Relaxed structures: RuCo2Ni

One point defect at a time was put into RuCo2Ni: Ru-on-Co antisite (next to 9 Co and 3 Ni); Ru-on-Co antisite (next to 9 Co and 3 Ru). The perfect cell has 36 atoms. Its lattice was held, and the atoms relaxed.

RuCo2Ni (P3m1), spin-polarized, relaxed in r2SCAN:
{"group": "P3m1", "cell": {"a": 2.564, "c": 8.139}, "sites": [["Co", "1b", "1/3", "2/3", 0.1346], ["Co", "1c", "2/3", "1/3", 0.3725], ["Ni", "1b", "1/3", "2/3", 0.6167], ["Ru", "1c", "2/3", "1/3", 0.8762]]}

A neutral Ru-on-Co antisite (next to 9 Co and 3 Ni) in RuCo2Ni (P3m1), 36-atom cell, spin-polarized, relaxed in r2SCAN:
{"group": "R3m", "cell": {"a": 7.691, "c": 24.418}, "sites": [["Co", "3a", 0, 0, 0.0977], ["Co", "3a", 0, 0, 0.7649], ["Co", "9b", 0.2201, 0.4401, 0.1788], ["Co", "9b", 0.221, 0.1105, 0.1777], ["Co", "9b", 0.2217, 0.4433, 0.5104], ["Co", "18c", 0.0048, 0.3343, 0.7645], ["Ni", "9b", 0.2201, 0.4402, 0.0157], ["Ni", "9b", 0.2214, 0.1107, 0.0162], ["Ni", "9b", 0.2222, 0.4443, 0.3502], ["Ru", "3a", 0, 0, 0.2636], ["Ru", "3a", 0, 0, 0.4313], ["Ru", "3a", 0, 0, 0.5972], ["Ru", "3a", 0, 0, 0.9292], ["Ru", "18c", 0.0004, 0.3334, 0.597]]}

A neutral Ru-on-Co antisite (next to 9 Co and 3 Ni) in RuCo2Ni (P3m1), 36-atom cell, spin-polarized, relaxed in PBEsol:
{"group": "R3m", "cell": {"a": 7.654, "c": 23.987}, "sites": [["Co", "3a", 0, 0, 0.0983], ["Co", "3a", 0, 0, 0.765], ["Co", "9b", 0.2208, 0.4416, 0.1786], ["Co", "9b", 0.2218, 0.1109, 0.1783], ["Co", "9b", 0.2221, 0.4441, 0.5113], ["Co", "18c", 0.0037, 0.334, 0.7651], ["Ni", "9b", 0.2205, 0.4409, 0.0157], ["Ni", "9b", 0.2214, 0.1107, 0.0164], ["Ni", "9b", 0.2221, 0.4442, 0.35], ["Ru", "3a", 0, 0, 0.2625], ["Ru", "3a", 0, 0, 0.4315], ["Ru", "3a", 0, 0, 0.5964], ["Ru", "3a", 0, 0, 0.929], ["Ru", "18c", 0, 0.3336, 0.2627]]}

A neutral Ru-on-Co antisite (next to 9 Co and 3 Ru) in RuCo2Ni (P3m1), 36-atom cell, spin-polarized, relaxed in r2SCAN:
{"group": "R3m", "cell": {"a": 7.691, "c": 24.418}, "sites": [["Co", "3a", 0, 0, 0.0665], ["Co", "3a", 0, 0, 0.7327], ["Co", "9b", 0.1066, 0.5533, 0.9859], ["Co", "9b", 0.1103, 0.5551, 0.6538], ["Co", "9b", 0.1108, 0.2216, 0.6532], ["Co", "18c", 0.0003, 0.3383, 0.3998], ["Ni", "3a", 0, 0, 0.2388], ["Ni", "3a", 0, 0, 0.5716], ["Ni", "3a", 0, 0, 0.9061], ["Ni", "18c", 0.0002, 0.3333, 0.5722], ["Ru", "3a", 0, 0, 0.4005], ["Ru", "9b", 0.1079, 0.554, 0.152], ["Ru", "9b", 0.1103, 0.5551, 0.8192], ["Ru", "9b", 0.1108, 0.2216, 0.8198]]}

A neutral Ru-on-Co antisite (next to 9 Co and 3 Ru) in RuCo2Ni (P3m1), 36-atom cell, spin-polarized, relaxed in PBEsol:
{"group": "R3m", "cell": {"a": 7.654, "c": 23.987}, "sites": [["Co", "3a", 0, 0, 0.0667], ["Co", "3a", 0, 0, 0.7336], ["Co", "9b", 0.1058, 0.5529, 0.9862], ["Co", "9b", 0.1104, 0.5552, 0.654], ["Co", "9b", 0.1109, 0.2218, 0.6537], ["Co", "18c", 0.0001, 0.3359, 0.4004], ["Ni", "3a", 0, 0, 0.2388], ["Ni", "3a", 0, 0, 0.5719], ["Ni", "3a", 0, 0, 0.9061], ["Ni", "18c", 0.0001, 0.3336, 0.5722], ["Ru", "3a", 0, 0, 0.3997], ["Ru", "9b", 0.1081, 0.5541, 0.1519], ["Ru", "9b", 0.1108, 0.5554, 0.8181], ["Ru", "9b", 0.1109, 0.2218, 0.8187]]}
